Relaxed structures: GeSiC2

One point defect at a time was put into GeSiC2: Si vacancy; Ge vacancy. The perfect cell has 28 atoms. Its lattice was held, and the atoms relaxed.

GeSiC2 (R3m), relaxed in r2SCAN+D3(BJ) (VASP):
{"group": "R3m", "cell": {"a": 3.143, "c": 16.12}, "sites": [["C", "3a", 0, 0, 0.7022], ["C", "3a", 0, 0, 0.8013], ["Ge", "3a", 0, 0, 0.3227], ["Si", "3a", 0, 0, 0.1738]]}

GeSiC2 (R3m), relaxed in rev-vdW-DF2 (VASP):
{"group": "R3m", "cell": {"a": 3.164, "c": 16.215}, "sites": [["C", "3a", 0, 0, 0.1992], ["C", "3a", 0, 0, 0.2974], ["Ge", "3a", 0, 0, 0.6772], ["Si", "3a", 0, 0, 0.8262]]}

GeSiC2 (R3m), relaxed in PBEsol+D3 (GPAW):
{"group": "R3m", "cell": {"a": 3.148, "c": 16.15}, "sites": [["C", "3a", 0, 0, 0.703], ["C", "3a", 0, 0, 0.8005], ["Ge", "3a", 0, 0, 0.3228], ["Si", "3a", 0, 0, 0.1738]]}
